Relaxed structures: Co2NiAl

In Co2NiAl, every Ni atom was replaced by Rh or Ir. Each began in the structure of Co2NiAl, and the atoms and the lattice relaxed within its symmetry.

Co2IrAl (C2/m), held on the lattice of Co2NiAl, relaxed in PBEsol (VASP):
{"group": "C2/m", "cell": {"a": 8.36, "b": 2.595, "c": 4.164, "beta": 103.63}, "sites": [["Al", "2d", 0, 0.5, 0.5], ["Co", "4i", 0.248, 0, 0.7514], ["Ir", "2a", 0, 0, 0]]}
